Computed properties of Na4Al2Sc2Te3Se5 (Cm)

Na4Al2Sc2Te3Se5 was derived from Na2YBiTe4 (P2/m) by replacing Bi by Sc, then replacing Y by Al, then replacing 62.5% of the Te by Se in an ordered pattern.

HSE06: hybrid DFT (VASP), gave the structure
r2SCAN: meta-GGA DFT (VASP), relaxed for itself

Computing times, on virtual CPUs of a shared Intel Xeon server
Method | k-points | One run
HSE06 (VASP) | 2×2×2 | 5.2 min on 16 CPUs
r2SCAN (VASP) | 4×4×4 | 3.9 min on 6 CPUs
revTPSS (VASP) | 4×4×4 | 5.8 min on 4 CPUs
B3PW91 (VASP) | 2×2×2 | 3.3 min on 12 CPUs
One run is the wall time to compute the 16-atom cell from scratch, at fixed geometry with those k-points, plus any analysis of its bands, orbitals and charges, which differs between methods. Semilocal runs correct the energies, forces and stresses of HSE06 (VASP) for a coarse k-mesh, and a single run's time leaves them out.

Spin-orbit coupling is left out of the properties listed below, though the crystal holds Te. The HSE06 k-mesh is coarse, which can put its gap about 0.05 eV off.

Property | Method and value
Band gap (eV) | HSE06 gives 1.08, r2SCAN gives 0.76
Formation energy (eV/atom) | HSE06 gives −1.271, r2SCAN gives −1.307
Volume per atom (Å³) | HSE06 gives 24.48, r2SCAN gives 24.44

In HSE06 the gap is direct in this ordered cell; the valence edge is mainly Te p and Se p; the conduction edge is mainly Al s and Sc d. PBEsol in the program VASP disagrees on the band gap, giving 0.29 eV. The hybrid B3PW91 in the program VASP disagrees on the band gap, giving 1.52 eV.

At 0 K, the machine-learned potential PET-OMat-S finds no imaginary vibration at the zone centre. Its HSE06 energy of mixing from Na2AlScTe4 and Na2AlScSe4 in the P2/m structure is +23 meV/atom.

The crystal is monoclinic (Cm). Its primitive cell in extended XYZ format, in Å:
16
Lattice="0 -7.8906 0 6.9144 -3.9453 -0.0661 -2.3437 3.9453 7.2005" pbc="T T T"
Na 0.015 0 0.061
Na -2.292 0 7.139
Na 1.154 -1.909 7.058
Na 1.154 1.909 7.058
Al -1.134 1.935 3.607
Al -1.134 -1.935 3.607
Se -0.148 0 5.039
Se 1.044 -5.91 2.169
Se 1.044 -1.98 2.169
Se 3.512 -5.918 5.033
Se 3.512 -1.973 5.033
Te -0.132 -3.945 5.218
Te 4.655 -7.891 1.998
Te 4.645 -3.945 1.968
Sc 2.22 0 3.626
Sc 2.278 -3.945 3.624